Computed properties of Sr3CaTa2O9 (P-3m1)

Sr3CaTa2O9 was derived from Ba3CaTa2O9 (P-3m1) by replacing Ba by Sr.

How was it computed?
The geometry is from r2SCAN (our DFT code, 500 eV cutoff) under symmetry constraints. Single-point runs followed with the hybrid HSE06 (VASP). Values from PBEsol (our DFT code) follow a separate relaxation.

Computing times, on virtual CPUs of a shared AMD EPYC server
Method | k-points | One run
r2SCAN (our DFT code) | 5×5×3 | 32 s on 1 CPU
PBEsol (our DFT code) | 5×5×3 | 25 s on 1 CPU
OFR2 (VASP) | 5×5×3 | not given
r2SCAN+D3(BJ) (our DFT code) | 5×5×3 | 19 s on 1 CPU
DD-r2SCANH (our DFT code) | 3×3×2 | 75 s on 1 CPU
HSE06 (VASP) | 3×3×2 | not given
HSE06+BSE (VASP) | 5×5×3 | not given
One run is the wall time to compute the 15-atom cell from scratch, at fixed geometry with those k-points, plus any analysis of its bands, orbitals and charges, which differs between methods. One run of DD-r2SCANH (our DFT code) leaves out the run for its permittivity. The time of a method with +BSE in its name includes its semilocal bands and screening, but not the run whose gap it borrows.

A machine-learned potential finds that this structure, once disturbed, distorts and gains at least 34 meV per atom.

Where are the atoms?
The crystal is trigonal (P-3m1). Its primitive cell in fractional coordinates:
a, b, c = 5.792, 5.792, 7.247 Å; α, β, γ = 90°, 90°, 120°
O 0.5 0 0
O 0 0.5 0
O 0.5 0.5 0
O 0.1735 0.8265 0.6891
O 0.8265 0.1735 0.3109
O 0.1735 0.3469 0.6891
O 0.8265 0.6531 0.3109
O 0.6531 0.8265 0.6891
O 0.3469 0.1735 0.3109
Ca 0 0 0.5
Sr 0 0 0
Sr 0.3333 0.6667 0.317
Sr 0.6667 0.3333 0.683
Ta 0.3333 0.6667 0.8293
Ta 0.6667 0.3333 0.1707

What does the calculation predict?
Band gap (eV): r2SCAN gives 3.91, HSE06 gives 4.86, PBEsol gives 3.41
Formation energy (eV/atom): r2SCAN gives −3.286, PBEsol gives −3.077
Volume per atom (Å³): r2SCAN gives 14.04, PBEsol gives 13.96
Harmonic-mean electron mass (m_e): r2SCAN gives 0.659, PBEsol gives 0.650
Mean electronic permittivity: r2SCAN gives 3.96, PBEsol gives 4.30

In r2SCAN the gap is indirect; the valence edge is mainly O p; the conduction edge is mainly Ta d. Excitons were added by the Bethe-Salpeter equation (HSE06+BSE, in VASP), on PBEsol bands moved rigidly to the gap of HSE06. In tests, such excitons' binding energies lay up to 35% above those of published calculations. The ions are held still. In a polar crystal their screening weakens the real binding, at times severalfold if it is well under 1 eV. The equation's k-mesh and limited bands can put its refractive index 5% off, or 10% near the absorption edge. HSE06's gap is often 1 to 3 eV too narrow in a wide-gap crystal, and about 1 eV in a thin film, which puts the excitons too low by as much, and an index up to 15% too high. In HSE06+BSE, the lowest direct exciton's binding energy is 0.66 eV and the mean refractive index at 589 nm is 2.13. The binding energy counts from the smallest direct gap, and that exciton is dark or weak.

What is known of its stability?
At 0 K, r2SCAN finds it unstable, with imaginary vibration at the zone centre (down to 154i cm⁻¹).